Relaxed structures: Fe2PtPdNi4

In Fe2PtPdNi4, every Fe atom was replaced by Mn or Co. Each began in the structure of Fe2PtPdNi4, and the atoms and the lattice relaxed within its symmetry.

Fe2PtPdNi4 (Pmmm), spin-polarized, relaxed in PBE (SIESTA):
{"group": "Pmmm", "cell": {"a": 3.668, "b": 3.678, "c": 7.356}, "sites": [["Fe", "2q", 0, 0, 0.2496], ["Ni", "1b", 0.5, 0, 0], ["Ni", "1g", 0, 0.5, 0.5], ["Ni", "2t", 0.5, 0.5, 0.25], ["Pd", "1e", 0, 0.5, 0], ["Pt", "1d", 0.5, 0, 0.5]]}

Mn2PtPdNi4 (Pmmm), spin-polarized, relaxed in PBE (SIESTA):
{"group": "Pmmm", "cell": {"a": 3.687, "b": 3.713, "c": 7.399}, "sites": [["Mn", "2q", 0, 0, 0.2494], ["Ni", "1b", 0.5, 0, 0], ["Ni", "1g", 0, 0.5, 0.5], ["Ni", "2t", 0.5, 0.5, 0.2502], ["Pd", "1e", 0, 0.5, 0], ["Pt", "1d", 0.5, 0, 0.5]]}

Co2PtPdNi4 (Pmmm), spin-polarized, relaxed in PBE (SIESTA):
{"group": "Pmmm", "cell": {"a": 3.632, "b": 3.673, "c": 7.292}, "sites": [["Co", "2q", 0, 0, 0.2495], ["Ni", "1b", 0.5, 0, 0], ["Ni", "1g", 0, 0.5, 0.5], ["Ni", "2t", 0.5, 0.5, 0.251], ["Pd", "1e", 0, 0.5, 0], ["Pt", "1d", 0.5, 0, 0.5]]}
